Computed properties of CuMn4O8 (R-3m)

CuMn4O8 was modelled from LiMn4O8 (C2/m) by replacing Li by Cu.

VASP relaxed the cell in PBEsol, with PBE PAW potentials (O, Mn_pv, Cu), a 520 eV cutoff, Gaussian smearing of 0.1 eV. A copy was also relaxed with the machine-learned potential PET-OMat-S.

Computing times, on virtual CPUs of a shared server
Method | k-points | One run
PBEsol (VASP) | 6×6×6 | 4.5 min on 4 CPUs
PET-OMat-S | n/a | under 1 s on 1 CPU
One run is the wall time to compute the 13-atom cell from scratch, at fixed geometry with those k-points, plus any analysis of its bands, orbitals and charges, which differs between methods.

A machine-learned potential finds that this structure, once disturbed, distorts and gains at least 9 meV per atom. The density of states is a broadened average over interpolated bands, and can be 20% or more from the value at the Fermi level itself. The orbitals' densities at the program's own Fermi level add up to more than the PBEsol density of states. Two such values in three are over 10% too low, and some by half. PBEsol often misses the gap of magnetic compounds like this one. The formation energy's elemental references include antiferromagnetic fcc Mn. Bulk CuMn4O8 was computed with parallel spins. At its relaxed geometry under PBEsol, one antiparallel start ends within 15 meV per magnetic atom, so the true order is left open.

The crystal is trigonal (R-3m). Its primitive cell in POSCAR format:
CuMn4O8
1.0
0 -2.8331 -4.9071
0 2.8331 -4.9071
4.9233 0 3.2714
Cu O Mn
1 8 4
Direct
0.5 0.5 0.5
0.7276 0.2388 0.2053
0.7612 0.7612 0.7947
0.7319 0.7319 0.1957
0.2388 0.7276 0.2053
0.7612 0.2724 0.7947
0.2681 0.2681 0.8043
0.2388 0.2388 0.2053
0.2724 0.7612 0.7947
0.5 0 0
0.5 0.5 0
0 0.5 0
0 0 0

Property | PBEsol | PET-OMat-S
Formation energy (eV/atom) | −1.540 | n/a
Spin moment per atom (μB) | 0.85 | n/a
Volume per atom (Å³) | 10.53 | 11.67
Density of states within 0.4 eV of E_F (states/eV per atom) | 0.39 | n/a

It has no band gap in PBEsol, and the states at the Fermi level are mainly Mn d.

At 0 K, PET-OMat-S finds it unstable, with imaginary vibration at the zone centre (down to 132i cm⁻¹).